Crystal record: Ba2Fe2OSe2H2 (I4/mmm)

Ba2Fe2OSe2H2 was derived from Ba2Fe2OSe2F2 (I4/mmm) by replacing F by H.

How was it computed?
r2SCAN: meta-GGA DFT (our DFT code), gave the structure
PBEsol: plane-wave DFT (our DFT code), relaxed for itself
CHGNet 0.3.0: machine-learned potential, relaxed for itself

Computing times, on virtual CPUs of a shared AMD EPYC server
Method | k-points | One run
r2SCAN (our DFT code) | 7×7×7 | 2.1 min on 1 CPU
PBEsol (our DFT code) | 7×7×7 | 86 s on 1 CPU
r2SCAN (our DFT code, second run) | 7×7×7 | 74 s on 1 CPU
OFR2 (VASP) | 7×7×7 | not given
HSE06 (our DFT code) | 7×7×7 | 89 s on 16 CPUs
CHGNet 0.3.0 | n/a | under 1 s on 1 CPU
PBEsol+DMFT (w2dynamics) | 8×8×8 | not given
One run is the wall time to compute the 9-atom cell from scratch, at fixed geometry with those k-points, plus any analysis of its bands, orbitals and charges, which differs between methods. DMFT's k-points and times are for primitive cells, which can have fewer atoms, and one run covers its bands and all the iterations of its loop.

The density of states is a broadened average over interpolated bands, and can be 20% or more from the value at the Fermi level itself. Bulk Ba2Fe2OSe2H2 was computed with parallel spins. At its relaxed geometry under PBEsol, the lower of two antiparallel starts ends within 15 meV per magnetic atom, so the true order is left open.

Where are the atoms?
The crystal is tetragonal (I4/mmm). Its primitive cell in fractional coordinates:
a, b, c = 4.172, 4.172, 10.235 Å; α, β, γ = 101.76°, 78.24°, 90°
O 0 0 0
H 0.75 0.75 0.5
H 0.25 0.25 0.5
Fe 0.5 0 0
Fe 0 0.5 0
Se 0.4111 0.5889 0.1779
Se 0.5889 0.4111 0.8221
Ba 0.1686 0.8314 0.6628
Ba 0.8314 0.1686 0.3372

What is known of its stability?
At 0 K, PBEsol finds no imaginary vibration at the zone centre, though CHGNet 0.3.0 finds it unstable, with imaginary vibration at the zone centre (down to 38i cm⁻¹).

What does the calculation predict?
Formation energy (eV/atom): r2SCAN gives −1.122, PBEsol gives −0.881
Spin moment per atom (μB): r2SCAN gives 0.89, PBEsol gives 0.87
Volume per atom (Å³): r2SCAN gives 18.95, PBEsol gives 17.97, CHGNet 0.3.0 gives 19.37
Bulk modulus (GPa): r2SCAN gives 60, PBEsol gives 59, CHGNet 0.3.0 gives 50
Density of states at E_F (states/eV per atom): r2SCAN gives 0.24, PBEsol gives 0.41

It has no band gap in r2SCAN, and the states at the Fermi level are mainly Fe d. Dynamical mean-field theory (PBEsol+DMFT in w2dynamics; U = 7.2 eV and J = 0.82 eV on Fe d; a static U of 8 eV on O p and 3 eV on Se p) describes the paramagnet at 600 K. Such results depend on U and J, and a gap is typically 0.6 eV off. The paramagnet is an insulator, whose states are 90% Fe d just below the gap and 32% just above. It has a gap of about 1.8 eV and unscreened d moments of up to 3.8 μB.